Relaxed structures: Zr6FeSb2

In Zr6FeSb2, every Zr atom was replaced by Nb or Ta. Each began in the structure of Zr6FeSb2, and the atoms and the lattice relaxed within its symmetry.

Zr6FeSb2 (P-62m), relaxed in r2SCAN (our DFT code):
{"group": "P-62m", "cell": {"a": 7.816, "c": 3.614}, "sites": [["Fe", "1a", 0, 0, 0], ["Sb", "2d", "1/3", "2/3", 0.5], ["Zr", "3f", 0, 0.5993, 0], ["Zr", "3g", 0, 0.2391, 0.5]]}

Zr6FeSb2 (P-62m), relaxed in PBEsol (our DFT code):
{"group": "P-62m", "cell": {"a": 7.741, "c": 3.565}, "sites": [["Fe", "1a", 0, 0, 0], ["Sb", "2d", "1/3", "2/3", 0.5], ["Zr", "3f", 0, 0.5991, 0], ["Zr", "3g", 0, 0.2404, 0.5]]}

Zr6FeSb2 (P-62m), relaxed in r2SCAN-L (VASP):
{"group": "P-62m", "cell": {"a": 7.819, "c": 3.615}, "sites": [["Fe", "1a", 0, 0, 0], ["Sb", "2d", "1/3", "2/3", 0.5], ["Zr", "3f", 0, 0.5995, 0], ["Zr", "3g", 0, 0.2399, 0.5]]}

Zr6FeSb2 (P-62m), relaxed in HISS (our DFT code):
{"group": "P-62m", "cell": {"a": 7.824, "c": 3.569}, "sites": [["Fe", "1a", 0, 0, 0], ["Sb", "2d", "1/3", "2/3", 0.5], ["Zr", "3f", 0, 0.598, 0], ["Zr", "3g", 0, 0.2399, 0.5]]}

Zr6FeSb2 (P-62m), relaxed in HSE06 (our DFT code):
{"group": "P-62m", "cell": {"a": 7.822, "c": 3.571}, "sites": [["Fe", "1a", 0, 0, 0], ["Sb", "2d", "1/3", "2/3", 0.5], ["Zr", "3f", 0, 0.5985, 0], ["Zr", "3g", 0, 0.2393, 0.5]]}

Nb6FeSb2 (P-62m), relaxed in PBEsol (our DFT code):
{"group": "P-62m", "cell": {"a": 7.339, "c": 3.421}, "sites": [["Fe", "1a", 0, 0, 0], ["Nb", "3f", 0, 0.6098, 0], ["Nb", "3g", 0, 0.241, 0.5], ["Sb", "2d", "1/3", "2/3", 0.5]]}

Nb6FeSb2 (P-62m), relaxed in r2SCAN-L (VASP):
{"group": "P-62m", "cell": {"a": 7.389, "c": 3.469}, "sites": [["Fe", "1a", 0, 0, 0], ["Nb", "3f", 0, 0.6086, 0], ["Nb", "3g", 0, 0.2406, 0.5], ["Sb", "2d", "1/3", "2/3", 0.5]]}

Nb6FeSb2 (P-62m), relaxed in HISS (our DFT code):
{"group": "P-62m", "cell": {"a": 7.289, "c": 3.466}, "sites": [["Fe", "1a", 0, 0, 0], ["Nb", "3f", 0, 0.601, 0], ["Nb", "3g", 0, 0.2379, 0.5], ["Sb", "2d", "1/3", "2/3", 0.5]]}

Nb6FeSb2 (P-62m), relaxed in HSE06 (our DFT code):
{"group": "P-62m", "cell": {"a": 7.322, "c": 3.461}, "sites": [["Fe", "1a", 0, 0, 0], ["Nb", "3f", 0, 0.6046, 0], ["Nb", "3g", 0, 0.2384, 0.5], ["Sb", "2d", "1/3", "2/3", 0.5]]}

Ta6FeSb2 (P-62m), relaxed in r2SCAN-L (VASP):
{"group": "P-62m", "cell": {"a": 7.364, "c": 3.457}, "sites": [["Fe", "1a", 0, 0, 0], ["Sb", "2d", "1/3", "2/3", 0.5], ["Ta", "3f", 0, 0.6116, 0], ["Ta", "3g", 0, 0.241, 0.5]]}

Ta6FeSb2 (P-62m), relaxed in HISS (our DFT code):
{"group": "P-62m", "cell": {"a": 7.27, "c": 3.465}, "sites": [["Fe", "1a", 0, 0, 0], ["Sb", "2d", "1/3", "2/3", 0.5], ["Ta", "3f", 0, 0.6042, 0], ["Ta", "3g", 0, 0.2379, 0.5]]}

Ta6FeSb2 (P-62m), relaxed in HSE06 (our DFT code):
{"group": "P-62m", "cell": {"a": 7.305, "c": 3.464}, "sites": [["Fe", "1a", 0, 0, 0], ["Sb", "2d", "1/3", "2/3", 0.5], ["Ta", "3f", 0, 0.6072, 0], ["Ta", "3g", 0, 0.2385, 0.5]]}

Nb6FeSb2 (P-62m), held on the lattice of Zr6FeSb2, relaxed in r2SCAN (our DFT code):
{"group": "P-62m", "cell": {"a": 7.817, "c": 3.613}, "sites": [["Fe", "1a", 0, 0, 0], ["Nb", "3f", 0, 0.6204, 0], ["Nb", "3g", 0, 0.2313, 0.5], ["Sb", "2d", "1/3", "2/3", 0.5]]}

Nb6FeSb2 (P-62m), held on the lattice of Zr6FeSb2, relaxed in PBEsol (our DFT code):
{"group": "P-62m", "cell": {"a": 7.741, "c": 3.564}, "sites": [["Fe", "1a", 0, 0, 0], ["Nb", "3f", 0, 0.6209, 0], ["Nb", "3g", 0, 0.2334, 0.5], ["Sb", "2d", "1/3", "2/3", 0.5]]}

Nb6FeSb2 (P-62m), held on the lattice of Zr6FeSb2, relaxed in r2SCAN-L (VASP):
{"group": "P-62m", "cell": {"a": 7.82, "c": 3.615}, "sites": [["Fe", "1a", 0, 0, 0], ["Nb", "3f", 0, 0.6219, 0], ["Nb", "3g", 0, 0.2323, 0.5], ["Sb", "2d", "1/3", "2/3", 0.5]]}

Nb6FeSb2 (P-62m), held on the lattice of Zr6FeSb2, relaxed in HISS (our DFT code):
{"group": "P-62m", "cell": {"a": 7.824, "c": 3.569}, "sites": [["Fe", "1a", 0, 0, 0], ["Nb", "3f", 0, 0.614, 0], ["Nb", "3g", 0, 0.229, 0.5], ["Sb", "2d", "1/3", "2/3", 0.5]]}

Nb6FeSb2 (P-62m), held on the lattice of Zr6FeSb2, relaxed in HSE06 (our DFT code):
{"group": "P-62m", "cell": {"a": 7.822, "c": 3.571}, "sites": [["Fe", "1a", 0, 0, 0], ["Nb", "3f", 0, 0.6179, 0], ["Nb", "3g", 0, 0.2296, 0.5], ["Sb", "2d", "1/3", "2/3", 0.5]]}
